Relaxed structures: GeC

In a sheet of GeC, a fraction x of the Ge atoms was replaced by Sn. Every composition used one cell of 8 atoms with 4 of these sites, and the atoms and the in-plane lattice relaxed.

A sheet of GeC, relaxed in PBEsol (GPAW):
8
Lattice="6.4707 0 0 -3.2353 5.6038 0 0 0 13" pbc="T T F"
Ge 0 0 6.5
Ge 3.235 0 6.5
C 1.618 0.934 6.5
C 4.853 0.934 6.5
Ge -1.618 2.802 6.5
Ge 1.618 2.802 6.5
C 0 3.736 6.5
C 3.235 3.736 6.5

A sheet of SnGe3C4, relaxed in PBEsol (GPAW):
8
Lattice="6.6326 0 0 -3.3163 5.744 0 0 0 13" pbc="T T F"
Sn 0 0 6.5
Ge 3.316 0.001 6.5
C 1.742 1.006 6.5
C 4.891 1.006 6.5
Ge 1.659 2.871 6.5
Ge 4.973 2.871 6.5
C 3.316 3.733 6.5
C 0 3.829 6.5

A sheet of SnGeC2, relaxed in PBEsol (GPAW):
8
Lattice="6.8067 -0.0232 0 -3.4234 5.8832 0 0 0 13" pbc="T T F"
Sn 3.396 -0.007 6.5
Ge 6.806 -0.023 6.5
C 5.194 0.908 6.5
C 1.615 1.021 6.5
Ge 1.69 2.931 6.5
Sn 5.088 2.923 6.5
C 0.079 3.861 6.5
C 3.306 3.951 6.5

A sheet of Sn3GeC4, relaxed in PBEsol (GPAW):
8
Lattice="6.9552 0 0 -3.4776 6.0234 0 0 0 13" pbc="T T F"
C 5.216 1.004 6.5
C 1.739 1.11 6.5
Sn -1.739 3.019 6.5
Ge 1.739 3.012 6.5
C 0.092 3.963 6.5
C 3.386 3.963 6.5
Sn -3.472 6.02 6.5
Sn -0.006 6.02 6.5

A sheet of SnC, relaxed in PBEsol (GPAW):
8
Lattice="7.1184 0 0 -3.5592 6.1647 0 0 0 13" pbc="T T F"
Sn 0 0 6.5
Sn 3.559 0 6.5
C 1.78 1.027 6.5
C 5.339 1.027 6.5
Sn -1.78 3.082 6.5
Sn 1.78 3.082 6.5
C 0 4.11 6.5
C 3.559 4.11 6.5
